Cubic Na4MnCu3F12 from first principles

The starting structure is that of K4MgCu3F12 (Im-3m), with Mg replaced by Mn, and K replaced by Na.

Method
VASP relaxed the atoms and the lattice in PBE+U, with PBE PAW potentials (F, Na_pv, Mn_pv, Cu), a 520 eV cutoff, Gaussian smearing of 0.05 eV, U = 3.9 eV on Mn d and 4×4×4 k-points along the computed cell's own vectors. r2SCAN was run once at that geometry, with no U, from the same starting spins. The spins are collinear and spin–orbit coupling is left out, so no moment has an orbital part. An atom's moment is the part within a sphere round it, so the atoms' moments needn't add up to the cell's. In a test, such moments on V to Ni lay typically 0.2 to 0.4 μB from measured ordered moments.

Computing times, on virtual CPUs of a shared Intel Xeon server
Method | k-points | Work | Runs | Total CPU time
PBE+U (VASP) | 4×4×4 | 1 cell of 20 atoms, relaxed | 5 | 13 h
r2SCAN (VASP) | 4×4×4 | 1 cell of 20 atoms, fixed geometry | 1 | 5.4 h
A total includes any relaxation, mostly from another method's geometry, and further runs for band edges, spin states, other properties or references, whose cells and meshes can differ.

A machine-learned potential finds that the relaxed structure, once disturbed, distorts and gains about 50 meV per atom or more. In a metal, r2SCAN tends to overstate moments. The PBE+U formation energy is against the pure elements, each relaxed by the same method but with no U on Mn. It includes the fitted corrections of Wang et al. (2021) that the Materials Project uses: −0.462 eV for each F and −1.668 eV for each Mn. In a test on known compounds, such values lay typically 0.05 eV per atom from measured enthalpies, and over 0.18 in one case of ten. It doesn't show whether the crystal is stable against other compounds.

Results
Net spin moment of the 20-atom cell: PBE+U gives 2.01 μB, r2SCAN gives 5.63 μB
Formation energy: PBE+U gives −2.426 eV/atom
Volume: PBE+U gives 13.27 Å³ per atom

In PBE+U the state given has antiparallel spins that don't cancel, and no gap or one of under 0.1 eV. Its spins started with sizes of 5 μB on Mn and 1 μB on Cu. The crystal was first relaxed from a start with parallel spins, and two other patterns of signs were then tried at that geometry. Both ended with much the same moments as the first. An order that wasn't tried may lie lower. The relaxation kept the symmetry of the atoms and their starting spins. Any distortions of under 0.02 Å were then averaged out. r2SCAN reached another spin state than PBE+U did.

Structure
The crystal is cubic, Im-3m (No. 229), with a = 8.096 Å. These and the sites are of the conventional cell, and the computed one has 20 atoms.

Element | Site | Position | Spin moment in PBE+U (μB) | Spin moment in r2SCAN (μB)
F | 12d | 0, 1/4, 1/2 | −0.07 | 0.05
F | 12e | 0, 0, 0.2508 | −0.02 | 0.01
Na | 8c | 1/4, 1/4, 1/4 | 0.00 | 0.00
Mn | 2a | 0, 0, 0 | 4.45 | 4.22
Cu | 6b | 0, 0, 1/2 | −0.68 | 0.31